Relaxed structures: Hf4ZrS6Se4

In Hf4ZrS6Se4 at 0.5 GPa, every Zr atom was replaced by Ti, V or Sn. Each began in the structure of Hf4ZrS6Se4, and the atoms and the lattice relaxed at 0.5 GPa within its symmetry.

Hf4SnS6Se4 (P3m1), at 0.5 GPa, relaxed in HSE06+D3 (VASP):
{"group": "P3m1", "cell": {"a": 3.666, "c": 30.292}, "sites": [["Hf", "1a", 0, 0, 0.2061], ["Hf", "1a", 0, 0, 0.3996], ["Hf", "1a", 0, 0, 0.6013], ["Hf", "1a", 0, 0, 0.8023], ["S", "1b", "1/3", "2/3", 0.2518], ["S", "1b", "1/3", "2/3", 0.446], ["S", "1b", "1/3", "2/3", 0.6471], ["S", "1b", "1/3", "2/3", 0.848], ["S", "1c", "2/3", "1/3", 0.3531], ["S", "1c", "2/3", "1/3", 0.9485], ["Se", "1b", "1/3", "2/3", 0.0492], ["Se", "1c", "2/3", "1/3", 0.1531], ["Se", "1c", "2/3", "1/3", 0.5484], ["Se", "1c", "2/3", "1/3", 0.7493], ["Sn", "1a", 0, 0, 0.9963]]}

Hf4SnS6Se4 (P3m1), at 0.5 GPa, relaxed in rev-vdW-DF2 (VASP):
{"group": "P3m1", "cell": {"a": 3.671, "c": 29.587}, "sites": [["Hf", "1a", 0, 0, 0.2073], ["Hf", "1a", 0, 0, 0.3996], ["Hf", "1a", 0, 0, 0.6012], ["Hf", "1a", 0, 0, 0.8019], ["S", "1b", "1/3", "2/3", 0.2545], ["S", "1b", "1/3", "2/3", 0.4477], ["S", "1b", "1/3", "2/3", 0.6484], ["S", "1b", "1/3", "2/3", 0.8492], ["S", "1c", "2/3", "1/3", 0.3514], ["S", "1c", "2/3", "1/3", 0.9456], ["Se", "1b", "1/3", "2/3", 0.0519], ["Se", "1c", "2/3", "1/3", 0.1522], ["Se", "1c", "2/3", "1/3", 0.5461], ["Se", "1c", "2/3", "1/3", 0.7468], ["Sn", "1a", 0, 0, 0.996]]}

Hf4SnS6Se4 (P3m1), at 0.5 GPa, relaxed in r2SCAN+D3(BJ) (VASP):
{"group": "P3m1", "cell": {"a": 3.672, "c": 29.744}, "sites": [["Hf", "1a", 0, 0, 0.207], ["Hf", "1a", 0, 0, 0.3996], ["Hf", "1a", 0, 0, 0.6012], ["Hf", "1a", 0, 0, 0.802], ["S", "1b", "1/3", "2/3", 0.2535], ["S", "1b", "1/3", "2/3", 0.4468], ["S", "1b", "1/3", "2/3", 0.6477], ["S", "1b", "1/3", "2/3", 0.8485], ["S", "1c", "2/3", "1/3", 0.3522], ["S", "1c", "2/3", "1/3", 0.9469], ["Se", "1b", "1/3", "2/3", 0.0503], ["Se", "1c", "2/3", "1/3", 0.1531], ["Se", "1c", "2/3", "1/3", 0.5473], ["Se", "1c", "2/3", "1/3", 0.7481], ["Sn", "1a", 0, 0, 0.996]]}
